Tetragonal AuBGeO4 from first principles

AuBGeO4 was modelled from AgBGeO4 (I-4) by replacing Ag by Au.

Structure relaxed by HSE06 in the program VASP. Relaxed separately: r2SCAN (VASP) and the machine-learned potential MACE-MPA-0+D3(BJ).

Computing times, on virtual CPUs of a shared Intel Xeon server
Method | k-points | One run
HSE06 (VASP) | 3×3×3 | not given
r2SCAN (VASP) | 8×8×8 | not given
MS2 (GPAW) | 8×8×8 | 14 min on 2 CPUs
HLE17 (VASP) | 8×8×8 | not given
r2SCAN0 (VASP) | 4×4×4 | not given
MACE-MPA-0+D3(BJ) | n/a | under 1 s on 1 CPU
One run is the wall time to compute the 7-atom cell from scratch, at fixed geometry with those k-points, plus any analysis of its bands, orbitals and charges, which differs between methods. Semilocal runs correct the energies, forces and stresses of HSE06 (VASP) for a coarse k-mesh, and a single run's time leaves them out.

The HSE06 k-mesh is coarse, which can put its gap about 0.05 eV off.

The crystal is tetragonal (I-4). Its primitive cell in extended XYZ format, in Å:
7
Lattice="-2.4404 2.4404 3.5656 2.4404 -2.4404 3.5656 2.4404 2.4404 -3.5656" pbc="T T T"
B 2.44 0 1.783
O 1.354 -0.566 2.609
O 1.874 1.087 0.957
O 1.087 3.006 -0.957
O 0.566 1.354 4.522
Ge 0 0 3.566
Au 0 0 0

Property | Method and value
Band gap (eV) | HSE06 gives 2.07, r2SCAN gives 0.73
Formation energy (eV/atom) | HSE06 gives −1.428, r2SCAN gives −1.471, MACE-MPA-0+D3(BJ) gives −1.463
Volume per atom (Å³) | HSE06 gives 12.13, r2SCAN gives 12.16, MACE-MPA-0+D3(BJ) gives 12.47
Bulk modulus (GPa) | MACE-MPA-0+D3(BJ) gives 142
Harmonic-mean electron mass (m_e) | r2SCAN gives 0.370

In HSE06 the gap is indirect. r2SCAN0 typically makes a semiconductor's gap 0.7 eV too wide. The hybrid r2SCAN0 in the program VASP disagrees on the band gap, giving 3.01 eV.

At 0 K, PBEsol in the program Quantum ESPRESSO finds no imaginary vibration at the zone centre, though MACE-MPA-0+D3(BJ) finds it unstable, with imaginary vibration in a supercell of 56 atoms (down to 31i cm⁻¹).